Relaxed structures: Sr2FeO3

Films of Sr2FeO3 were cut with (001) or (010) faces. Each has the bulk's composition, and bare surfaces. The in-plane lattice was held at the bulk's, and all atoms relaxed.

Sr2FeO3 (Immm), spin-polarized, relaxed in r2SCAN+rVV10:
{"group": "Immm", "cell": {"a": 3.527, "b": 3.907, "c": 12.86}, "sites": [["Fe", "2a", 0, 0, 0], ["O", "2d", 0, 0.5, 0], ["O", "4i", 0, 0, 0.1569], ["Sr", "4i", 0, 0, 0.3512]]}

The (001) surface of Sr2FeO3 (Immm), 12.4 Å film, spin-polarized, relaxed in r2SCAN:
12
Lattice="3.5499 0 0 0 3.9196 0 0 0 23.0189" pbc="T T F"
O 1.775 1.96 6.303
Sr 0 0 6.384
O 1.775 0 8.279
Fe 1.775 1.96 8.281
Sr 0 0 10.207
O 1.775 1.96 10.306
O 0 0 12.713
Sr 1.775 1.96 12.812
Fe 0 0 14.738
O 0 1.96 14.739
Sr 1.775 1.96 16.635
O 0 0 16.716

The (001) surface of Sr2FeO3 (Immm), 12.4 Å film, spin-polarized, relaxed in PBEsol (doubtful):
12
Lattice="3.5808 0 0 0 3.7951 0 0 0 23.0189" pbc="T T F"
O 1.79 1.898 6.517
Sr 0 0 6.612
O 1.79 0 8.392
Fe 1.79 1.898 8.396
Sr 0 0 10.207
O 1.79 1.898 10.308
O 0 0 12.711
Sr 1.79 1.898 12.812
Fe 0 0 14.623
O 0 1.898 14.627
Sr 1.79 1.898 16.407
O 0 0 16.502

The (001) surface of Sr2FeO3 (Immm), 12.4 Å film, spin-polarized, relaxed in r2SCAN+rVV10:
12
Lattice="3.5273 0 0 0 3.9073 0 0 0 23.0189" pbc="T T F"
O 1.764 1.954 6.348
Sr 0 0 6.426
O 1.764 0 8.304
Fe 1.764 1.954 8.307
Sr 0 0 10.209
O 1.764 1.954 10.308
O 0 0 12.71
Sr 1.764 1.954 12.81
Fe 0 0 14.712
O 0 1.954 14.715
Sr 1.764 1.954 16.593
O 0 0 16.671

The (010) surface of Sr2FeO3 (Immm), 7.6 Å film, spin-polarized, relaxed in r2SCAN:
24
Lattice="3.5499 0 0 0 12.8984 0 0 0 18.6928" pbc="T T F"
O 0 0 6.258
Sr 1.775 2.015 6.464
Sr 1.775 10.883 6.464
O 1.775 4.576 6.592
Fe 1.775 6.449 6.594
O 1.775 8.323 6.592
Fe 0 0 8.161
O 0 2.091 8.179
O 0 10.808 8.179
Sr 0 4.585 8.407
Sr 0 8.314 8.407
O 1.775 6.449 8.613
O 0 0 10.08
Sr 1.775 1.865 10.286
Sr 1.775 11.034 10.286
O 1.775 4.358 10.514
Fe 1.775 6.449 10.532
O 1.775 8.54 10.514
Fe 0 0 12.099
O 0 1.874 12.101
O 0 11.025 12.101
Sr 0 4.434 12.229
Sr 0 8.464 12.229
O 1.775 6.449 12.435

The (010) surface of Sr2FeO3 (Immm), 7.6 Å film, spin-polarized, relaxed in PBEsol:
24
Lattice="3.5808 0 0 0 12.4184 0 0 0 18.6928" pbc="T T F"
O 0 0 6.325
Sr 1.79 1.881 6.518
Sr 1.79 10.537 6.518
Fe 1.79 6.209 6.633
O 1.79 4.364 6.66
O 1.79 8.055 6.66
Fe 0 0 8.207
O 0 1.917 8.214
O 0 10.502 8.214
Sr 0 4.431 8.423
Sr 0 7.987 8.423
O 1.79 6.209 8.675
O 0 0 10.018
Sr 1.79 1.778 10.27
Sr 1.79 10.64 10.27
O 1.79 4.292 10.478
Fe 1.79 6.209 10.485
O 1.79 8.126 10.478
O 0 1.845 12.033
O 0 10.573 12.033
Fe 0 0 12.06
Sr 0 4.328 12.175
Sr 0 8.09 12.175
O 1.79 6.209 12.368

The (010) surface of Sr2FeO3 (Immm), 7.6 Å film, spin-polarized, relaxed in r2SCAN+rVV10:
24
Lattice="3.5273 0 0 0 12.8592 0 0 0 18.6928" pbc="T T F"
O 0 0 6.264
Sr 1.764 2.011 6.465
Sr 1.764 10.848 6.465
O 1.764 4.557 6.593
Fe 1.764 6.43 6.591
O 1.764 8.302 6.593
Fe 0 0 8.166
O 0 2.084 8.188
O 0 10.775 8.188
Sr 0 4.57 8.415
Sr 0 8.289 8.415
O 1.764 6.43 8.608
O 0 0 10.084
Sr 1.764 1.859 10.278
Sr 1.764 11 10.278
O 1.764 4.346 10.505
Fe 1.764 6.43 10.527
O 1.764 8.514 10.505
Fe 0 0 12.101
O 0 1.873 12.1
O 0 10.986 12.1
Sr 0 4.419 12.228
Sr 0 8.441 12.228
O 1.764 6.43 12.429
